GeTaCSn (R3m)

GeTaCSn was built from GeSiCSn (R3m; itself made from SiGe by substitution) by replacing Si by Ta.

We optimised the atoms and lattice with plane-wave rVV10 in our DFT code, keeping the symmetry. We then ran r2SCAN (our DFT code) on the result.

Computing times, on virtual CPUs of a shared Intel Xeon (Granite Rapids) server
Method | k-points | One run
rVV10 (our DFT code) | 13×13×13 | 2.8 min on 2 CPUs
r2SCAN (our DFT code) | 13×13×13 | 3.1 min on 1 CPU
One run is the wall time to compute the 4-atom cell from scratch, at fixed geometry with those k-points, plus any analysis of its bands, orbitals and charges, which differs between methods.

A machine-learned potential finds that this structure, once disturbed, distorts and gains at least 144 meV per atom. The density of states is a broadened average over interpolated bands, and can be 20% or more from the value at the Fermi level itself. The formation energy's elemental references include diamond-cubic C. The Fermi velocity is from interpolated bands, which at times puts it 10 to 20% too low. The geometry comes from the rVV10 functional, which tends to make lattice constants too large, by up to about 3%.

Property | Method and value
Formation energy (eV/atom) | rVV10 gives 0.328
Volume per atom (Å³) | rVV10 gives 20.69
Density of states at E_F (states/eV per atom) | rVV10 gives 0.42, r2SCAN gives 0.37
Mean Fermi velocity (10⁵ m/s) | rVV10 gives 6.4, r2SCAN gives 7.1

It has no band gap in rVV10, and the states at the Fermi level are mainly Ge p and Ta d. Local-orbital LDA in the program SIESTA disagrees on the volume per atom, giving 18.60 Å³.

In rVV10 it is unstable against its elements.

data_GeTaCSn
_symmetry_space_group_name_H-M 'R3m'
_symmetry_Int_Tables_number 160
_cell_length_a 3.316
_cell_length_b 3.316
_cell_length_c 26.064
_cell_angle_alpha 90
_cell_angle_beta 90
_cell_angle_gamma 120
loop_
_atom_site_label
_atom_site_fract_x
_atom_site_fract_y
_atom_site_fract_z
C1 0 0 0.871
Ta1 0 0 0.5082
Ge1 0 0 0.406
Sn1 0 0 0.9647